Crystal record: BaSr3BiSb (Imm2)

This crystal was modelled from Ba4BiSb (I4mm; itself made from Ba2Bi by substitution) by replacing 75% of the Ba by Sr in an ordered pattern.

How was it computed?
GPAW relaxed the cell in PBEsol, with GPAW's PBE PAW data sets, plane waves to 550 eV, Gaussian smearing of 0.1 eV. A copy was also relaxed with the machine-learned potential SevenNet-0.

Computing times, on virtual CPUs of a shared server
Method | k-points | One run
PBEsol (GPAW) | 7×7×7 | 4.5 min on 8 CPUs
LAK (VASP) | 7×7×7 | not given
SevenNet-0 | n/a | under 1 s on 1 CPU
One run is the wall time to compute the 6-atom cell from scratch, at fixed geometry with those k-points, plus any analysis of its bands, orbitals and charges, which differs between methods.

Where are the atoms?
The crystal is orthorhombic (Imm2). Its primitive cell in POSCAR format:
BaSr3BiSb
1.0
0 -4.9907 0
-5.0794 0 0
2.5397 -2.4954 -9.0257
Sb Ba Sr Bi
1 1 3 1
Direct
0.1358 0.8642 0.7284
0.0012 0.4988 0.9976
0.6783 0.3217 0.6434
0.3194 0.6806 0.3612
0.5021 0.9979 0.9958
0.8632 0.1368 0.2736

What does the calculation predict?
Method | Formation energy (eV/atom) | Volume per atom (Å³) | Bulk modulus (GPa)
PBEsol | −0.811 | 38.13 | n/a
SevenNet-0 | −0.832 | 40.65 | 22

It has no band gap in PBEsol.

What is known of its stability?
At 0 K, local-orbital LDA in the program SIESTA finds no imaginary vibration at the zone centre, though SevenNet-0 finds a vibration that is very soft or unstable. Its PBEsol energy of mixing from Ba4BiSb and Sr4BiSb in the I4mm structure is +30 meV/atom.